Relaxed structures: Co3Pd

In Co3Pd, the spins of the Co atoms were started parallel, alternating in sign from one plane of Co to the next, or absent. The atoms, the lattice and the sizes of the moments relaxed in each state.

Co3Pd (P-6m2), spins ferromagnetic, relaxed in PBEsol (Quantum ESPRESSO):
{"group": "P-6m2", "cell": {"a": 2.571, "c": 8.155}, "sites": [["Co", "1b", 0, 0, 0.5], ["Co", "2i", "2/3", "1/3", 0.2651], ["Pd", "1a", 0, 0, 0]]}

Co3Pd (P-6m2), spins ferromagnetic, relaxed in MS0 (VASP):
{"group": "P-6m2", "cell": {"a": 2.581, "c": 8.368}, "sites": [["Co", "1b", 0, 0, 0.5], ["Co", "2i", "2/3", "1/3", 0.2632], ["Pd", "1a", 0, 0, 0]]}

Co3Pd (P-6m2), spins ferromagnetic, relaxed in WC (SIESTA):
{"group": "P-6m2", "cell": {"a": 2.567, "c": 8.173}, "sites": [["Co", "1b", 0, 0, 0.5], ["Co", "2i", "2/3", "1/3", 0.2653], ["Pd", "1a", 0, 0, 0]]}

Co3Pd (P-6m2), no spin, relaxed in PBEsol (Quantum ESPRESSO):
{"group": "P-6m2", "cell": {"a": 2.543, "c": 8.045}, "sites": [["Co", "1b", 0, 0, 0.5], ["Co", "2i", "2/3", "1/3", 0.2691], ["Pd", "1a", 0, 0, 0]]}

Co3Pd (P-6m2), no spin, relaxed in MS0 (VASP):
{"group": "P-6m2", "cell": {"a": 2.533, "c": 8.09}, "sites": [["Co", "1b", 0, 0, 0.5], ["Co", "2i", "2/3", "1/3", 0.2695], ["Pd", "1a", 0, 0, 0]]}

Co3Pd (P-6m2), no spin, relaxed in WC (SIESTA):
{"group": "P-6m2", "cell": {"a": 2.546, "c": 8.067}, "sites": [["Co", "1b", 0, 0, 0.5], ["Co", "2i", "2/3", "1/3", 0.2687], ["Pd", "1a", 0, 0, 0]]}
